Crystal record: Tm2NdCo11C4 (P6/mmm)

The starting structure is that of Nd3Co11B4 (P6/mmm), with the Nd on one of its sites replaced by Tm, and B replaced by C.

VASP relaxed the atoms and the lattice in PBE, with PBE PAW potentials (C, Co, Nd_3, Tm_3), a 520 eV cutoff, Gaussian smearing of 0.1 eV and 6×6×3 k-points along the computed cell's own vectors. The spins are collinear and spin–orbit coupling is left out, so no moment has an orbital part. An atom's moment is the part within a sphere round it, so the atoms' moments needn't add up to the cell's. In a test, such moments on V to Ni lay typically 0.2 to 0.4 μB from measured ordered moments. In a test, a search of spin orders like the one below ended with antiparallel spins for three in four known antiferromagnets, and with parallel ones for seven in eight ferromagnets.

Computing times, on virtual CPUs of a shared Intel Xeon server
Method | k-points | Work | Runs | Total CPU time
PBE (VASP) | 6×6×3 | 1 cell of 18 atoms, relaxed | 3 | 39 min
A total includes any relaxation, mostly from another method's geometry, and further runs for band edges, spin states, other properties or references, whose cells and meshes can differ.

A machine-learned potential finds that the relaxed structure, once disturbed, distorts and gains about 5 meV per atom or more. The 4f electrons of Nd are frozen in the core, as in Nd³⁺, so no computed moment includes theirs. By Hund's rules the free ion has 3.27 μB, from spin and orbit together, and a crystal's field can lower that. The 4f electrons of Tm are frozen in the core, as in Tm³⁺, so no computed moment includes theirs. By Hund's rules the free ion has 7 μB, from spin and orbit together, and a crystal's field can lower that. The PBE formation energy is against the pure elements, each relaxed by the same method, and has no fitted corrections. In a test on known compounds, such values lay typically 0.05 eV per atom from measured enthalpies, and over 0.18 in one case of ten. It doesn't show whether the crystal is stable against other compounds.

The crystal is hexagonal, P6/mmm (No. 191), with a = 5.030 Å, c = 9.500 Å. These and the sites are of the conventional cell, and the computed one has 18 atoms.

Element | Site | Position | Spin moment in PBE, without the 4f electrons of Nd and Tm (μB)
C | 4h | 1/3, 2/3, 0.3504 | 0.00
Co | 3g | 0, 1/2, 1/2 | 0.08
Co | 6i | 0, 1/2, 0.2205 | 0.28
Co | 2c | 1/3, 2/3, 0 | 1.61
Nd | 1a | 0, 0, 0 | −0.12
Tm | 2e | 0, 0, 0.3423 | −0.11

Net spin moment of the 18-atom cell, without the 4f electrons of Nd and Tm: PBE gives 4.56 μB
Formation energy: PBE gives −0.150 eV/atom
Volume: PBE gives 11.57 Å³ per atom

In PBE the state given has parallel spins, and no gap or one of under 0.1 eV. Its spins started with sizes of 2.5 μB on Co. The crystal was first relaxed from a start with parallel spins, and one other pattern of signs was then tried at that geometry. The first state is the one given. The other had antiparallel spins that cancel, and lay 38 meV per atom of Co above it. An order that wasn't tried may lie lower. The relaxation kept the symmetry of the atoms and their starting spins. Any distortions of under 0.02 Å were then averaged out.